Relaxed structures: MnFe7

In MnFe7, one Mn atom in 4 was replaced by Ti or Cu. All runs used one cell of 32 atoms, in which the atoms and the lattice relaxed.

MnFe7 (P4/mmm), spin-polarized, relaxed in PBEsol:
{"group": "P4/mmm", "cell": {"a": 3.942, "c": 5.556}, "sites": [["Fe", "1b", 0, 0, 0.5], ["Fe", "1c", 0.5, 0.5, 0], ["Fe", "1d", 0.5, 0.5, 0.5], ["Fe", "4i", 0, 0.5, 0.2478], ["Mn", "1a", 0, 0, 0]]}

MnFe7 (P4/mmm), spin-polarized, relaxed in r2SCAN (doubtful):
{"group": "P4/mmm", "cell": {"a": 4.017, "c": 5.745}, "sites": [["Fe", "1b", 0, 0, 0.5], ["Fe", "1c", 0.5, 0.5, 0], ["Fe", "1d", 0.5, 0.5, 0.5], ["Fe", "4i", 0, 0.5, 0.2476], ["Mn", "1a", 0, 0, 0]]}

Ti substituting for Mn in MnFe7 (P4/mmm), 1 in 4, spin-polarized, relaxed in PBEsol (doubtful):
{"group": "I4/mmm", "cell": {"a": 7.903, "c": 11.179}, "sites": [["Fe", "4d", 0, 0.5, 0.25], ["Fe", "4e", 0, 0, 0.2513], ["Fe", "8f", 0.25, 0.25, 0.25], ["Fe", "8h", 0.249, 0.249, 0.5], ["Fe", "16n", 0, 0.2499, 0.3762], ["Fe", "16n", 0, 0.2541, 0.1262], ["Mn", "2b", 0, 0, 0.5], ["Mn", "4c", 0, 0.5, 0], ["Ti", "2a", 0, 0, 0]]}

Cu substituting for Mn in MnFe7 (P4/mmm), 1 in 4, spin-polarized, relaxed in PBEsol:
{"group": "I4/mmm", "cell": {"a": 7.884, "c": 11.138}, "sites": [["Cu", "2a", 0, 0, 0], ["Fe", "4d", 0, 0.5, 0.25], ["Fe", "4e", 0, 0, 0.2488], ["Fe", "8f", 0.25, 0.25, 0.25], ["Fe", "8h", 0.2487, 0.2487, 0], ["Fe", "16n", 0, 0.2498, 0.3763], ["Fe", "16n", 0, 0.2532, 0.1255], ["Mn", "2b", 0, 0, 0.5], ["Mn", "4c", 0, 0.5, 0]]}
